Computed properties of AuInCo4Se8 (F-43m)

This crystal was derived from AuInCr4S8 (F-43m; itself made from CdCr2S4 by substitution) by replacing S by Se, then replacing Cr by Co.

The geometry is from PBEsol (our DFT code, 420 eV cutoff) under symmetry constraints. Single-point runs followed with r2SCAN (our DFT code). Values from the machine-learned potential MACE-MPA-0 follow a separate relaxation.

Computing times, on virtual CPUs of a shared Intel Xeon (Granite Rapids) server
Method | k-points | One run
PBEsol (our DFT code) | 5×5×5 | 3.1 min on 1 CPU
r2SCAN (our DFT code) | 5×5×5 | 2 min on 1 CPU
MACE-MPA-0 | n/a | under 1 s on 1 CPU
One run is the wall time to compute the 14-atom cell from scratch, at fixed geometry with those k-points, plus any analysis of its bands, orbitals and charges, which differs between methods.

The properties listed below are for a state with no moment on Co.

The crystal is cubic (F-43m). Its primitive cell in POSCAR format:
AuInCo4Se8
1.0
0 5.1055 5.1055
5.1055 0 5.1055
5.1055 5.1055 0
Se Co In Au
8 4 1 1
Direct
0.645 0.0651 0.645
0.1063 0.1063 0.6812
0.1063 0.1063 0.1063
0.6812 0.1063 0.1063
0.645 0.645 0.645
0.0651 0.645 0.645
0.1063 0.6812 0.1063
0.645 0.645 0.0651
0.8773 0.8773 0.8773
0.368 0.8773 0.8773
0.8773 0.8773 0.368
0.8773 0.368 0.8773
0.5 0.5 0.5
0.25 0.25 0.25

Band gap (eV): PBEsol gives 0.00, r2SCAN gives 0.32
Formation energy (eV/atom): PBEsol gives −0.321, MACE-MPA-0 gives −0.310
Volume per atom (Å³): PBEsol gives 19.01, MACE-MPA-0 gives 20.09
Bulk modulus (GPa): MACE-MPA-0 gives 80
Harmonic-mean electron mass (m_e): r2SCAN gives 0.449
Harmonic-mean hole mass (m_e): r2SCAN gives 0.49

It has no band gap in PBEsol. Local-orbital PBEsol in the program SIESTA disagrees on the formation energy, giving −0.170 eV/atom.

At 0 K, MACE-MPA-0 finds no imaginary vibration at the zone centre.